ZnCd3Se2Te2 (P3m1)

ZnCd3Se2Te2 was modelled from MgCd3Se2Te2 (P3m1; itself made from CdSe by substitution) by replacing Mg by Zn.

Method
PBE: plane-wave DFT (VASP), gave the structure
SevenNet-0: machine-learned potential, relaxed for itself
SCAN: meta-GGA DFT (GPAW), at the PBE geometry

Computing times, on virtual CPUs of a shared server
Method | k-points | One run
PBE (VASP) | 6×6×2 | not given
SCAN (GPAW) | 6×6×2 | 4.3 min on 4 CPUs
SevenNet-0 | n/a | under 1 s on 1 CPU
One run is the wall time to compute the 8-atom cell from scratch, at fixed geometry with those k-points, plus any analysis of its bands, orbitals and charges, which differs between methods.

Spin-orbit coupling is left out of the properties listed below, though the crystal holds Te.

Properties
Property | PBE | SevenNet-0 | SCAN
Band gap (eV) | 0.04 | n/a | 0.33
Formation energy (eV/atom) | −0.498 | −0.530 | n/a
Volume per atom (Å³) | 31.40 | 31.38 | n/a
Bulk modulus (GPa) | 40 | 40 | n/a
Shear modulus (GPa) | 13 | 11 | n/a
Debye temperature from elasticity (K) | 167 | 155 | n/a
Highest TO phonon at Γ (cm⁻¹) | 182 | 177 | n/a

The PBE gap is so narrow that the bands may be crossed or inverted. The hybrid PBE0@PBE in the program GPAW has no result, as it needs a gap in the underlying bands, and they have none.

Stability
At 0 K, PBE finds no imaginary vibration at the zone centre.

Structure
The crystal is trigonal (P3m1). Its primitive cell in POSCAR format:
ZnCd3Se2Te2
1.0
4.4474 0 0
-2.2237 3.8516 0
0 0 14.664
Zn Se Cd Te
1 2 3 2
Direct
0.3333 0.6667 0.4858
0.6667 0.3333 0.4411
0.3333 0.6667 0.1985
0.6667 0.3333 0.2576
0.6667 0.3333 0.7454
0.3333 0.6667 0.0162
0.6667 0.3333 0.9389
0.3333 0.6667 0.6683

Zn has 3 Se at 2.65 and 1 Te at 2.68 Å.